Relaxed structures: TiTaAl4

One point defect at a time was put into TiTaAl4: Al vacancy (next to 8 Al and 4 Ta); Ta vacancy; N interstitial. The perfect cell has 24 atoms. Its lattice was held, and the atoms relaxed.

TiTaAl4 (I-4m2), relaxed in r2SCAN+D3(BJ):
{"group": "I-4m2", "cell": {"a": 3.929, "c": 24.156}, "sites": [["Al", "4e", 0, 0, 0.0876], ["Al", "4e", 0, 0, 0.2495], ["Al", "4f", 0, 0.5, 0.0002], ["Al", "4f", 0, 0.5, 0.1646], ["Ta", "4e", 0, 0, 0.4219], ["Ti", "4f", 0, 0.5, 0.6725]]}

A neutral Al vacancy (next to 8 Al and 4 Ta) in TiTaAl4 (I-4m2), 24-atom cell, relaxed in r2SCAN:
23
Lattice="-3.9499 3.9499 0 -3.9499 -3.9499 0 -1.975 -1.975 12.1472" pbc="T T T"
Al -3.95 -1.975 0.005
Al -5.925 0 0.001
Al -1.975 0 0.001
Ta -3.95 -3.9 1.919
Ta -3.95 -0.05 1.919
Al -5.975 -1.974 2.076
Al -5.875 1.974 2.076
Al -5.925 0 3.983
Al -1.975 0 3.982
Ti -3.95 1.975 4.148
Ti -3.95 -1.975 4.169
Al -3.951 -3.951 6.085
Al -5.93 -1.973 6.057
Al -3.949 0.001 6.085
Al -5.92 1.973 6.057
Ti -7.9 -1.975 7.968
Ti -3.95 -1.975 7.969
Al -5.925 -3.95 8.175
Al -5.925 0 8.185
Al -7.871 -0.001 10.07
Al -3.979 0.001 10.07
Ta -5.924 -1.968 10.239
Ta -5.926 1.968 10.239

A neutral Al vacancy (next to 8 Al and 4 Ta) in TiTaAl4 (I-4m2), 24-atom cell, relaxed in PBEsol:
23
Lattice="-3.9375 3.9375 0 -3.9375 -3.9375 0 -1.9687 -1.9687 12.1285" pbc="T T T"
Al -3.937 -1.969 0.001
Al -5.906 0 0.002
Al -1.969 0 0.002
Ta -3.938 -3.886 1.92
Ta -3.937 -0.052 1.92
Al -5.961 -1.968 2.069
Al -5.851 1.968 2.069
Al -5.906 0 3.973
Al -1.969 0 3.972
Ti -3.937 1.969 4.141
Ti -3.937 -1.969 4.161
Al -5.91 -1.967 6.046
Al -5.902 1.967 6.046
Al -3.939 -3.938 6.079
Al -3.936 0.001 6.079
Ti -7.875 -1.969 7.958
Ti -3.937 -1.969 7.959
Al -5.906 -3.937 8.169
Al -5.906 0 8.173
Al -7.843 -0.001 10.058
Al -3.969 0.001 10.058
Ta -5.905 -1.964 10.219
Ta -5.908 1.964 10.219

A neutral Al vacancy (next to 8 Al and 4 Ta) in TiTaAl4 (I-4m2), 24-atom cell, relaxed in r2SCAN+D3(BJ):
23
Lattice="-3.9285 3.9285 0 -3.9285 -3.9285 0 -1.9643 -1.9643 12.0782" pbc="T T T"
Al -3.929 -1.964 0.004
Al -5.893 0 0
Al -1.964 0 0
Ta -3.929 -3.883 1.908
Ta -3.928 -0.045 1.908
Al -5.941 -1.964 2.062
Al -5.845 1.964 2.062
Al -5.893 0 3.965
Al -1.964 0 3.964
Ti -3.929 -1.964 4.147
Ti -3.929 1.964 4.126
Al -3.929 -3.93 6.05
Al -5.897 -1.962 6.024
Al -3.928 0.001 6.05
Al -5.888 1.962 6.024
Ti -7.857 -1.964 7.923
Ti -3.929 -1.964 7.924
Al -5.893 -3.929 8.124
Al -5.893 0 8.133
Al -7.83 -0.001 10.014
Al -3.955 0.001 10.014
Ta -5.892 -1.953 10.181
Ta -5.894 1.953 10.181

A neutral Ta vacancy in TiTaAl4 (I-4m2), 24-atom cell, relaxed in r2SCAN:
23
Lattice="-3.9499 3.9499 0 -3.9499 -3.9499 0 -1.975 -1.975 12.1472" pbc="T T T"
Ta -3.95 -3.95 1.842
Ta -3.95 0 1.911
Al -5.925 -1.975 2.099
Al -1.975 -1.975 2.105
Al -5.933 -0.004 3.988
Al -1.967 0.004 3.988
Ti -3.936 -1.968 4.193
Ti -3.964 1.968 4.193
Al -3.95 -3.95 6.092
Al -5.925 -1.975 6.057
Al -1.975 -1.975 6.124
Al -3.95 0 6.099
Ti -7.847 -1.973 7.996
Ti -4.003 -1.977 7.996
Al -5.926 -3.979 8.18
Al -5.924 0.029 8.18
Al -3.95 -3.95 10.068
Al -3.95 0 10.069
Ta -5.925 -1.975 10.25
Al -5.924 -3.98 12.091
Al -7.914 -1.973 12.099
Al -3.935 -1.977 12.099
Al -5.926 0.03 12.091

A neutral Ta vacancy in TiTaAl4 (I-4m2), 24-atom cell, relaxed in PBEsol:
23
Lattice="-3.9375 3.9375 0 -3.9375 -3.9375 0 -1.9687 -1.9687 12.1285" pbc="T T T"
Ta -3.937 -3.937 1.841
Ta -3.937 0 1.91
Al -5.906 -1.969 2.103
Al -1.969 -1.969 2.109
Al -5.915 -0.005 3.981
Al -1.96 0.005 3.981
Ti -3.922 -1.96 4.188
Ti -3.953 1.96 4.188
Al -5.906 -1.969 6.046
Al -3.937 -3.937 6.084
Al -1.969 -1.969 6.113
Al -3.937 0 6.092
Ti -7.817 -1.967 7.98
Ti -3.996 -1.971 7.98
Al -5.907 -3.971 8.171
Al -5.905 0.034 8.171
Al -3.937 -3.937 10.047
Al -3.937 0 10.049
Ta -5.906 -1.969 10.23
Al -5.905 -3.969 12.069
Al -7.889 -1.966 12.081
Al -3.923 -1.971 12.081
Al -5.907 0.032 12.069

A neutral Ta vacancy in TiTaAl4 (I-4m2), 24-atom cell, relaxed in r2SCAN+D3(BJ):
23
Lattice="-3.9285 3.9285 0 -3.9285 -3.9285 0 -1.9643 -1.9643 12.0782" pbc="T T T"
Ta -3.929 -3.929 1.835
Ta -3.929 0 1.899
Al -5.893 -1.964 2.085
Al -1.964 -1.964 2.09
Al -5.9 -0.004 3.971
Al -1.957 0.004 3.971
Ti -3.915 -1.958 4.171
Ti -3.942 1.958 4.171
Al -5.893 -1.964 6.026
Al -3.929 -3.929 6.059
Al -1.964 -1.964 6.089
Al -3.929 0 6.065
Ti -7.807 -1.963 7.953
Ti -3.979 -1.966 7.953
Al -5.894 -3.959 8.133
Al -5.892 0.03 8.133
Al -3.929 -3.929 10.012
Al -3.929 0 10.013
Ta -5.893 -1.964 10.189
Al -5.892 -3.96 12.02
Al -7.874 -1.962 12.025
Al -3.912 -1.967 12.025
Al -5.894 0.032 12.02

A neutral N interstitial in TiTaAl4 (I-4m2), 24-atom cell, relaxed in r2SCAN:
25
Lattice="-3.9499 3.9499 0 -3.9499 -3.9499 0 -1.975 -1.975 12.1472" pbc="T T T"
Ta -3.95 -3.95 1.818
Ta -3.95 0 1.763
Al -5.925 -1.975 1.995
Al -1.975 -1.975 1.993
Al -5.955 0.001 3.907
Al -1.945 -0.001 3.907
N -3.95 0 4.039
Ti -3.951 -2.031 4.126
Ti -3.949 2.031 4.126
Al -5.925 -1.975 6.017
Al -1.975 -1.975 6.016
Al -3.95 0 6.027
Al -3.95 -3.95 6.062
Ti -7.899 -1.982 7.877
Ti -3.951 -1.968 7.877
Al -5.911 -3.952 8.065
Al -5.938 0.002 8.065
Al -3.95 -3.95 9.932
Al -3.95 0 9.918
Ta -5.925 -1.975 10.14
Ta -1.975 -1.975 10.151
Al -5.921 -3.956 12.029
Al -7.895 -1.968 12.041
Al -3.955 -1.982 12.041
Al -5.929 0.006 12.029

A neutral N interstitial in TiTaAl4 (I-4m2), 24-atom cell, relaxed in PBEsol:
25
Lattice="-3.9375 3.9375 0 -3.9375 -3.9375 0 -1.9687 -1.9687 12.1285" pbc="T T T"
Ta -3.937 -3.937 1.819
Ta -3.937 0 1.775
Al -5.906 -1.969 1.997
Al -1.969 -1.969 1.995
Al -5.954 0 3.902
Al -1.921 0 3.902
N -3.937 0 4.015
Ti -3.938 -2.015 4.118
Ti -3.937 2.015 4.118
Al -5.906 -1.969 6.003
Al -1.969 -1.969 6.002
Al -3.937 0 6.018
Al -3.937 -3.937 6.053
Ti -7.874 -1.979 7.862
Ti -3.939 -1.958 7.862
Al -5.891 -3.939 8.056
Al -5.922 0.001 8.056
Al -3.937 -3.937 9.911
Al -3.937 0 9.9
Ta -5.906 -1.969 10.125
Ta -1.969 -1.969 10.132
Al -5.903 -3.943 12.012
Al -7.871 -1.963 12.025
Al -3.941 -1.974 12.025
Al -5.909 0.005 12.012

A neutral N interstitial in TiTaAl4 (I-4m2), 24-atom cell, relaxed in r2SCAN+D3(BJ):
25
Lattice="-3.9285 3.9285 0 -3.9285 -3.9285 0 -1.9643 -1.9643 12.0782" pbc="T T T"
Ta -3.929 -3.929 1.81
Ta -3.929 0 1.756
Al -5.893 -1.964 1.982
Al -1.964 -1.964 1.98
Al -5.923 0 3.89
Al -1.934 0 3.89
N -3.929 0 4.018
Ti -3.929 -2.025 4.103
Ti -3.928 2.025 4.103
Al -3.929 -3.929 6.028
Al -5.893 -1.964 5.983
Al -1.964 -1.964 5.982
Al -3.929 0 5.995
Ti -7.856 -1.971 7.832
Ti -3.929 -1.958 7.832
Al -5.88 -3.93 8.014
Al -5.905 0.002 8.014
Al -3.929 -3.929 9.876
Al -3.929 0 9.863
Ta -5.893 -1.964 10.079
Ta -1.964 -1.964 10.089
Al -5.889 -3.935 11.961
Al -7.852 -1.958 11.971
Al -3.933 -1.97 11.971
Al -5.896 0.006 11.961
